Relaxed structures: SiO2

In SiO2, one Si atom in 12 (site 1 of 2) was replaced by Cr, Pd or Ir. All runs used one cell of 36 atoms, in which the atoms and the lattice relaxed.

Cr substituting for Si (site 1 of 2) in SiO2 (P43212), 1 in 12, spin-polarized, relaxed in HSE06:
{"group": "C2", "cell": {"a": 10.633, "b": 10.674, "c": 9.136, "beta": 90.39}, "sites": [["Cr", "2a", 0, 0.078, 0], ["O", "4c", 0.0069, 0.6279, 0.7815], ["O", "4c", 0.0121, 0.1701, 0.8423], ["O", "4c", 0.0248, 0.8415, 0.6419], ["O", "4c", 0.0249, 0.3895, 0.711], ["O", "4c", 0.121, 0.0142, 0.4682], ["O", "4c", 0.1336, 0.9869, 0.0264], ["O", "4c", 0.1476, 0.4658, 0.1029], ["O", "4c", 0.1669, 0.5196, 0.3842], ["O", "4c", 0.1765, 0.2113, 0.6315], ["O", "4c", 0.1799, 0.7895, 0.8579], ["O", "4c", 0.2015, 0.6689, 0.6101], ["O", "4c", 0.2095, 0.3147, 0.8881], ["Si", "2b", 0, 0.928, 0.5], ["Si", "4c", 0.0708, 0.501, 0.2487], ["Si", "4c", 0.1038, 0.7316, 0.7218], ["Si", "4c", 0.1061, 0.2721, 0.7689], ["Si", "4c", 0.2321, 0.1036, 0.527], ["Si", "4c", 0.2387, 0.8889, 0.9712]]}

Cr substituting for Si (site 1 of 2) in SiO2 (P43212), 1 in 12, spin-polarized, relaxed in PBEsol:
{"group": "C2", "cell": {"a": 10.639, "b": 10.693, "c": 9.174, "beta": 90.24}, "sites": [["Cr", "2a", 0, 0.0793, 0], ["O", "4c", 0.004, 0.6305, 0.7845], ["O", "4c", 0.0103, 0.1714, 0.8417], ["O", "4c", 0.023, 0.8432, 0.6429], ["O", "4c", 0.0289, 0.3921, 0.712], ["O", "4c", 0.1217, 0.0149, 0.467], ["O", "4c", 0.1336, 0.9874, 0.0261], ["O", "4c", 0.1444, 0.4644, 0.0981], ["O", "4c", 0.1682, 0.5162, 0.3804], ["O", "4c", 0.1773, 0.2122, 0.6309], ["O", "4c", 0.1817, 0.7894, 0.855], ["O", "4c", 0.1969, 0.6667, 0.6075], ["O", "4c", 0.2135, 0.3111, 0.8881], ["Si", "2b", 0, 0.9291, 0.5], ["Si", "4c", 0.0702, 0.5011, 0.2458], ["Si", "4c", 0.1021, 0.7322, 0.7209], ["Si", "4c", 0.1075, 0.2724, 0.7697], ["Si", "4c", 0.2335, 0.1026, 0.5289], ["Si", "4c", 0.2384, 0.8879, 0.971]]}

Cr substituting for Si (site 1 of 2) in SiO2 (P43212), 1 in 12, spin-polarized, relaxed in r2SCAN:
{"group": "C2", "cell": {"a": 10.602, "b": 10.66, "c": 9.087, "beta": 90.17}, "sites": [["Cr", "2a", 0, 0.0811, 0], ["O", "4c", 0.0011, 0.6315, 0.7875], ["O", "4c", 0.0111, 0.1731, 0.8395], ["O", "4c", 0.0243, 0.8427, 0.6432], ["O", "4c", 0.0292, 0.3945, 0.7113], ["O", "4c", 0.1215, 0.014, 0.4657], ["O", "4c", 0.1338, 0.9882, 0.0273], ["O", "4c", 0.1439, 0.4615, 0.0956], ["O", "4c", 0.1707, 0.5173, 0.3774], ["O", "4c", 0.1756, 0.2138, 0.6248], ["O", "4c", 0.1806, 0.789, 0.8579], ["O", "4c", 0.1945, 0.663, 0.6106], ["O", "4c", 0.2152, 0.3107, 0.8836], ["Si", "2b", 0, 0.9285, 0.5], ["Si", "4c", 0.0712, 0.5015, 0.244], ["Si", "4c", 0.1009, 0.7314, 0.7238], ["Si", "4c", 0.1078, 0.2737, 0.7658], ["Si", "4c", 0.2332, 0.102, 0.5264], ["Si", "4c", 0.2378, 0.8872, 0.9742]]}

Pd substituting for Si (site 1 of 2) in SiO2 (P43212), 1 in 12, spin-polarized, relaxed in HSE06:
{"group": "C2", "cell": {"a": 10.874, "b": 10.0, "c": 9.122, "beta": 92.2}, "sites": [["O", "4c", 0.0075, 0.3517, 0.2894], ["O", "4c", 0.0186, 0.838, 0.6421], ["O", "4c", 0.0317, 0.6051, 0.7725], ["O", "4c", 0.0472, 0.1077, 0.8095], ["O", "4c", 0.12, 0.0234, 0.4785], ["O", "4c", 0.1509, 0.5327, 0.413], ["O", "4c", 0.162, 0.4873, 0.1292], ["O", "4c", 0.1621, 0.0074, 0.0638], ["O", "4c", 0.1621, 0.8039, 0.8768], ["O", "4c", 0.1706, 0.3193, 0.9092], ["O", "4c", 0.1953, 0.2307, 0.6365], ["O", "4c", 0.2216, 0.6934, 0.6268], ["Pd", "2a", 0, 0.0533, 0], ["Si", "2b", 0, 0.9329, 0.5], ["Si", "4c", 0.0722, 0.4945, 0.2655], ["Si", "4c", 0.1023, 0.2539, 0.7672], ["Si", "4c", 0.1092, 0.7347, 0.7279], ["Si", "4c", 0.2348, 0.1191, 0.5188], ["Si", "4c", 0.2482, 0.9042, 0.9732]]}

Pd substituting for Si (site 1 of 2) in SiO2 (P43212), 1 in 12, spin-polarized, relaxed in PBEsol:
{"group": "C2", "cell": {"a": 10.884, "b": 9.923, "c": 9.107, "beta": 92.28}, "sites": [["O", "4c", 0.0129, 0.3452, 0.2912], ["O", "4c", 0.0155, 0.8363, 0.6438], ["O", "4c", 0.0364, 0.5994, 0.7725], ["O", "4c", 0.0518, 0.1012, 0.8086], ["O", "4c", 0.1206, 0.0238, 0.4796], ["O", "4c", 0.1469, 0.5349, 0.4196], ["O", "4c", 0.1599, 0.8031, 0.8815], ["O", "4c", 0.1632, 0.0086, 0.0693], ["O", "4c", 0.1646, 0.3224, 0.9121], ["O", "4c", 0.1658, 0.4921, 0.1343], ["O", "4c", 0.1978, 0.234, 0.6385], ["O", "4c", 0.2254, 0.6993, 0.6293], ["Pd", "2a", 0, 0.0504, 0], ["Si", "2b", 0, 0.9323, 0.5], ["Si", "4c", 0.0723, 0.4931, 0.2687], ["Si", "4c", 0.1013, 0.2521, 0.768], ["Si", "4c", 0.1098, 0.7344, 0.7295], ["Si", "4c", 0.2354, 0.1218, 0.518], ["Si", "4c", 0.2485, 0.9069, 0.9731]]}

Pd substituting for Si (site 1 of 2) in SiO2 (P43212), 1 in 12, spin-polarized, relaxed in r2SCAN:
{"group": "C2", "cell": {"a": 10.848, "b": 9.886, "c": 9.008, "beta": 92.35}, "sites": [["O", "4c", 0.0136, 0.3455, 0.2953], ["O", "4c", 0.0168, 0.8352, 0.6443], ["O", "4c", 0.035, 0.5984, 0.774], ["O", "4c", 0.0521, 0.1021, 0.8059], ["O", "4c", 0.1204, 0.0232, 0.479], ["O", "4c", 0.1466, 0.5372, 0.4226], ["O", "4c", 0.1573, 0.8027, 0.887], ["O", "4c", 0.1629, 0.3234, 0.91], ["O", "4c", 0.1643, 0.01, 0.071], ["O", "4c", 0.168, 0.4892, 0.1372], ["O", "4c", 0.1976, 0.2351, 0.6347], ["O", "4c", 0.2265, 0.6984, 0.6353], ["Pd", "2a", 0, 0.0514, 0], ["Si", "2b", 0, 0.9315, 0.5], ["Si", "4c", 0.0733, 0.4928, 0.2708], ["Si", "4c", 0.1007, 0.2529, 0.7643], ["Si", "4c", 0.1093, 0.7335, 0.7334], ["Si", "4c", 0.2349, 0.1223, 0.5139], ["Si", "4c", 0.2486, 0.9066, 0.9754]]}

Pd substituting for Si (site 1 of 2) in SiO2 (P43212), 1 in 12, spin-polarized, relaxed in r2SCAN+rVV10:
{"group": "C2", "cell": {"a": 10.799, "b": 9.826, "c": 8.801, "beta": 92.09}, "sites": [["O", "4c", 0.0149, 0.343, 0.3058], ["O", "4c", 0.0166, 0.8338, 0.6477], ["O", "4c", 0.0305, 0.5948, 0.7796], ["O", "4c", 0.0555, 0.102, 0.8019], ["O", "4c", 0.1206, 0.0228, 0.4767], ["O", "4c", 0.1425, 0.5398, 0.4358], ["O", "4c", 0.1475, 0.7997, 0.9041], ["O", "4c", 0.1593, 0.3289, 0.9073], ["O", "4c", 0.1644, 0.0157, 0.0766], ["O", "4c", 0.1784, 0.4829, 0.1494], ["O", "4c", 0.2021, 0.2385, 0.6282], ["O", "4c", 0.229, 0.6986, 0.6511], ["Pd", "2a", 0, 0.0548, 0], ["Si", "2b", 0, 0.9305, 0.5], ["Si", "4c", 0.0761, 0.4901, 0.2781], ["Si", "4c", 0.1017, 0.2544, 0.758], ["Si", "4c", 0.1058, 0.7315, 0.7435], ["Si", "4c", 0.2359, 0.1235, 0.5043], ["Si", "4c", 0.2451, 0.9072, 0.9792]]}

Ir substituting for Si (site 1 of 2) in SiO2 (P43212), 1 in 12, spin-polarized, relaxed in HSE06 (doubtful: two programs disagree under PBEsol):
{"group": "C2", "cell": {"a": 10.758, "b": 10.312, "c": 9.083, "beta": 90.75}, "sites": [["Ir", "2a", 0, 0.0523, 0], ["O", "4c", 0.0012, 0.3678, 0.71], ["O", "4c", 0.0159, 0.1291, 0.8128], ["O", "4c", 0.0196, 0.8404, 0.6427], ["O", "4c", 0.0225, 0.6151, 0.7762], ["O", "4c", 0.121, 0.0203, 0.4761], ["O", "4c", 0.153, 0.5324, 0.4089], ["O", "4c", 0.1561, 0.9904, 0.0724], ["O", "4c", 0.1624, 0.8022, 0.8742], ["O", "4c", 0.1647, 0.4839, 0.1233], ["O", "4c", 0.171, 0.3092, 0.9122], ["O", "4c", 0.1884, 0.2216, 0.6387], ["O", "4c", 0.2182, 0.6897, 0.6234], ["Si", "2b", 0, 0.9318, 0.5], ["Si", "4c", 0.0737, 0.5002, 0.2617], ["Si", "4c", 0.0956, 0.2585, 0.7692], ["Si", "4c", 0.1064, 0.7362, 0.7273], ["Si", "4c", 0.2335, 0.1152, 0.5204], ["Si", "4c", 0.2461, 0.8959, 0.9769]]}

Ir substituting for Si (site 1 of 2) in SiO2 (P43212), 1 in 12, spin-polarized, relaxed in PBEsol (doubtful: two programs disagree under PBEsol):
{"group": "C2", "cell": {"a": 10.785, "b": 10.19, "c": 9.054, "beta": 91.09}, "sites": [["Ir", "2a", 0, 0.0511, 0], ["O", "4c", 0.0093, 0.3584, 0.2915], ["O", "4c", 0.0168, 0.837, 0.6444], ["O", "4c", 0.0261, 0.1175, 0.8073], ["O", "4c", 0.0282, 0.6072, 0.7783], ["O", "4c", 0.1215, 0.0198, 0.4775], ["O", "4c", 0.1486, 0.537, 0.4163], ["O", "4c", 0.1567, 0.9951, 0.0784], ["O", "4c", 0.1586, 0.8012, 0.8823], ["O", "4c", 0.1654, 0.3153, 0.9124], ["O", "4c", 0.1713, 0.49, 0.1291], ["O", "4c", 0.1911, 0.2284, 0.6362], ["O", "4c", 0.2238, 0.6942, 0.6305], ["Si", "2b", 0, 0.9301, 0.5], ["Si", "4c", 0.0754, 0.4985, 0.2647], ["Si", "4c", 0.0952, 0.2564, 0.7676], ["Si", "4c", 0.1072, 0.7347, 0.7311], ["Si", "4c", 0.2336, 0.1188, 0.5173], ["Si", "4c", 0.2455, 0.9, 0.9782]]}

Ir substituting for Si (site 1 of 2) in SiO2 (P43212), 1 in 12, spin-polarized, relaxed in r2SCAN (doubtful: two programs disagree under PBEsol):
{"group": "C2", "cell": {"a": 10.773, "b": 10.138, "c": 8.958, "beta": 91.28}, "sites": [["Ir", "2a", 0, 0.0488, 0], ["O", "4c", 0.0109, 0.3575, 0.2953], ["O", "4c", 0.0185, 0.836, 0.645], ["O", "4c", 0.0276, 0.1171, 0.807], ["O", "4c", 0.0288, 0.6053, 0.7779], ["O", "4c", 0.121, 0.0194, 0.4771], ["O", "4c", 0.1481, 0.5396, 0.4199], ["O", "4c", 0.1572, 0.8011, 0.8871], ["O", "4c", 0.16, 0.9973, 0.0795], ["O", "4c", 0.1622, 0.317, 0.9115], ["O", "4c", 0.1723, 0.4884, 0.1328], ["O", "4c", 0.1904, 0.2288, 0.6341], ["O", "4c", 0.2257, 0.6946, 0.6352], ["Si", "2b", 0, 0.9294, 0.5], ["Si", "4c", 0.0757, 0.4981, 0.2676], ["Si", "4c", 0.0942, 0.2569, 0.765], ["Si", "4c", 0.1078, 0.7338, 0.7342], ["Si", "4c", 0.2328, 0.1194, 0.5139], ["Si", "4c", 0.2468, 0.9008, 0.9797]]}

Ir substituting for Si (site 1 of 2) in SiO2 (P43212), 1 in 12, spin-polarized, relaxed in r2SCAN+rVV10 (doubtful):
{"group": "C2", "cell": {"a": 10.829, "b": 9.786, "c": 8.809, "beta": 92.28}, "sites": [["Ir", "2a", 0, 0.0648, 0], ["O", "4c", 0.0164, 0.3419, 0.3065], ["O", "4c", 0.0188, 0.8317, 0.6479], ["O", "4c", 0.0299, 0.5936, 0.7816], ["O", "4c", 0.0541, 0.1018, 0.8017], ["O", "4c", 0.1202, 0.0197, 0.4734], ["O", "4c", 0.1441, 0.5392, 0.4339], ["O", "4c", 0.1483, 0.7994, 0.9062], ["O", "4c", 0.1655, 0.3319, 0.8978], ["O", "4c", 0.1655, 0.0275, 0.0684], ["O", "4c", 0.1773, 0.481, 0.1467], ["O", "4c", 0.1991, 0.2377, 0.6223], ["O", "4c", 0.2293, 0.6943, 0.6545], ["Si", "2b", 0, 0.9277, 0.5], ["Si", "4c", 0.0771, 0.4894, 0.2766], ["Si", "4c", 0.1017, 0.2546, 0.7541], ["Si", "4c", 0.1069, 0.7297, 0.7463], ["Si", "4c", 0.2349, 0.1212, 0.5014], ["Si", "4c", 0.2438, 0.9092, 0.9822]]}
